Crystal record: C6H18I2N2Pd (C2/m)

This crystal was modelled from C6H18Cl2N2Pd (C2/m) by replacing Cl by I.

Our DFT code relaxed the cell in r2SCAN+rVV10, with our DFT code's soft PAW datasets, plane waves to 500 eV, Gaussian smearing of 0.02 eV. That geometry also served for the hybrid HSE06 (VASP) and GLLB-SC (GPAW). A copy was also relaxed with rVV10 (Quantum ESPRESSO).

Computing times, on virtual CPUs of a shared AMD EPYC server
Method | k-points | One run
r2SCAN+rVV10 (our DFT code) | 3×3×3 | 41 s on 1 CPU
r2SCAN+rVV10 (VASP) | 3×3×3 | not given
rVV10 (Quantum ESPRESSO) | 3×3×3 | not given
GLLB-SC (GPAW) | 3×3×3 | not given
HSE12s (our DFT code) | 2×2×2 | 46 s on 1 CPU
HSE06 (VASP) | 2×2×2 | not given
HSE06+BSE (VASP) | 5×5×4 | not given
One run is the wall time to compute the 29-atom cell from scratch, at fixed geometry with those k-points, plus any analysis of its bands, orbitals and charges, which differs between methods. The time of a method with +BSE in its name includes its semilocal bands and screening, but not the run whose gap it borrows.

Spin-orbit coupling is left out of the properties listed below, though the crystal holds I. The formation energy's elemental references include diamond-cubic C and the I2 molecule.

data_C6H18I2N2Pd
_symmetry_space_group_name_H-M 'C2/m'
_symmetry_Int_Tables_number 12
_cell_length_a 9.34
_cell_length_b 9.288
_cell_length_c 7.593
_cell_angle_alpha 90
_cell_angle_beta 91.88
_cell_angle_gamma 90
loop_
_atom_site_label
_atom_site_fract_x
_atom_site_fract_y
_atom_site_fract_z
H1 0.2562 0.4123 0.1062
H2 0.0934 0.095 0.6317
H3 0.1401 0.4055 0.3975
H4 0.3629 0 0.2927
H5 0.2025 0.095 0.325
C1 0.1579 0 0.665
C2 0.2959 0 0.564
C3 0.2644 0 0.3661
N1 0.8167 0 0.1418
I1 0 0.2814 0
Pd1 0 0 0

Pd has 2 I at 2.61 and 2 N at 2.05 Å.

Property | Method and value
Band gap (eV) | r2SCAN+rVV10 gives 1.89, HSE06 gives 2.85, rVV10 gives 1.41, GLLB-SC gives 2.71
Formation energy (eV/atom) | r2SCAN+rVV10 gives −0.286, rVV10 gives −0.288
Volume per atom (Å³) | r2SCAN+rVV10 gives 11.35, rVV10 gives 11.40
Harmonic-mean electron mass (m_e) | r2SCAN+rVV10 gives 0.566

In r2SCAN+rVV10 the gap is nearly direct; the valence edge is mainly I p and Pd d. Excitons were added by the Bethe-Salpeter equation (HSE06+BSE, in VASP), on r2SCAN bands moved rigidly to the gap of HSE06. In tests, such excitons' binding energies lay 10 to 90% above those of published calculations. The ions are held still. In a polar crystal their screening weakens the real binding, at times severalfold if it is well under 1 eV. In HSE06+BSE, the lowest direct exciton's binding energy is 1.84 eV. The binding energy counts from the smallest direct gap, and that exciton is dark or weak.